Relaxed structures: AlCl3

The amount of Se in a sheet of strained AlCl3 was varied, by putting it in place of one Cl atom in cells of 32 and 8 atoms. In each cell the atoms relaxed at a fixed lattice.

A sheet of AlCl3, under +1% of biaxial strain in its plane, relaxed in PBEsol (VASP):
8
Lattice="5.9875 -0.0018 0 -2.9922 5.1862 0 0 0 15.6781" pbc="T T F"
Cl 0.413 0.714 6.514
Cl 3.667 2.592 6.514
Cl 0.414 4.471 6.514
Al 4.491 0.863 7.839
Al -1.496 4.322 7.839
Cl 2.582 0.714 9.164
Cl -0.671 2.593 9.164
Cl 2.583 4.47 9.164

Se substituting for Cl in a sheet of AlCl3, under +1% of biaxial strain in its plane, 4.17% Se, spin-polarized, relaxed in PBEsol (VASP):
32
Lattice="11.9749 -0.0036 0 -5.9844 10.3724 0 0 0 15.6781" pbc="T T F"
Se 0.469 4.375 6.33
Cl 0.372 0.722 6.501
Cl 6.394 0.709 6.515
Cl 3.68 2.631 6.501
Cl 6.437 4.473 6.534
Cl -2.567 5.905 6.505
Cl 0.664 7.769 6.505
Cl 6.668 7.779 6.515
Cl 3.387 9.626 6.534
Cl -2.599 9.692 6.49
Cl 9.534 2.542 6.57
Cl 3.509 5.978 6.57
Al 10.438 0.848 7.848
Al 4.482 0.879 7.828
Al -1.499 4.305 7.842
Al 4.523 4.348 7.848
Al 1.515 6.044 7.842
Al -4.498 9.523 7.828
Al 7.505 6.062 7.854
Al 1.478 9.497 7.854
Cl 2.564 0.745 9.14
Cl 8.55 0.68 9.202
Cl -0.667 2.568 9.161
Cl 5.325 2.59 9.157
Cl 2.602 4.454 9.161
Cl 8.587 4.491 9.184
Cl -0.404 5.888 9.185
Cl 5.614 5.898 9.202
Cl -3.641 7.807 9.152
Cl 2.296 7.774 9.184
Cl 5.574 9.646 9.157
Cl -0.445 9.651 9.152

Se substituting for Cl in a sheet of AlCl3, under +1% of biaxial strain in its plane, 16.7% Se, spin-polarized, relaxed in PBEsol (VASP):
8
Lattice="5.9875 -0.0018 0 -2.9922 5.1862 0 0 0 15.6781" pbc="T T F"
Se 0.454 4.4 6.337
Cl 0.483 0.797 6.546
Cl 3.56 2.572 6.546
Al 4.474 0.873 7.858
Al -1.495 4.341 7.858
Cl 2.588 0.702 9.241
Cl -0.663 2.59 9.164
Cl 2.581 4.462 9.164
